Computed properties of Ag3Pt (I4/mmm)

This crystal was derived from Rh3Pt (I4/mmm) by replacing Rh by Ag.

Method
Structure relaxed by r2SCAN in our DFT code. Relaxed separately: the hybrid HSE06 (our DFT code).

Computing times, on virtual CPUs of a shared AMD EPYC server
Method | k-points | One run
r2SCAN (our DFT code) | 13×13×13 | 65 s on 1 CPU
rMS-RPBEl (VASP) | 13×13×13 | not given
r2SCAN+SOC (our DFT code) | 13×13×13 | 76 s on 2 CPUs
HSE06 (our DFT code) | 11×11×11 | 28 s on 12 CPUs
One run is the wall time to compute the 4-atom cell from scratch, at fixed geometry with those k-points, plus any analysis of its bands, orbitals and charges, which differs between methods.

The plasma energy is the unscreened one, from the bands' slopes on the Fermi surface, which was sampled on a fine grid of its own, and not on the k-mesh. It is not the plasmon's energy, which is shifted by transitions between bands. Among metals that have been measured, Drude fits to optical data mostly come within 10% of such values for simple and noble metals. They are up to about 40% lower for transition metals and their compounds, and lower still for strongly correlated ones. The mean over directions is a root mean square. Spin-orbit coupling can matter with Pt: in tests on metals with 5d elements, it lowered the plasma energy by 5% typically and 17% at most. The resistivity is only the part that phonons cause in a perfect, ordered crystal, by the Boltzmann equation with harmonic phonons and no thermal expansion. In tests, half of 74 compounds measured 1.1 to 2 times r2SCAN's value, or 1.2 to 2.1 times PBEsol's, in part from their defects. A quarter measured more, carbides often several times as much, and a few about a third less than was computed. Spin-orbit coupling is left out, and can matter with Pt: in tests with Ta, W, Re, Ir and Pt, leaving it out put the resistivity 4 to 36% low. The mean over directions is the inverse of the mean conductivity, and is near a polycrystal's value. HSE06 tends to make a metal's bands too wide and its moments too large, so a GGA is often nearer to measurement.

Structure
The crystal is tetragonal (I4/mmm). Its primitive cell in extended XYZ format, in Å:
4
Lattice="-2.042 2.042 3.9927 2.042 -2.042 3.9927 2.042 2.042 -3.9927" pbc="T T T"
Ag 0 0 0
Ag 0 2.042 1.996
Ag 2.042 0 1.996
Pt 0 0 3.993

Stability
At 0 K, r2SCAN finds no imaginary vibration in a supercell of 500 atoms.

Properties
Property | Method and value
Formation energy (eV/atom) | r2SCAN gives −0.013, HSE06 gives −0.014
Volume per atom (Å³) | r2SCAN gives 16.65, HSE06 gives 16.87
Resistivity from phonons at 300 K (mean over directions), in μΩ cm | r2SCAN gives 2.58
Drude plasma energy (mean over directions), in eV | r2SCAN gives 6.66

It has no band gap in r2SCAN. It has none in HSE06 either.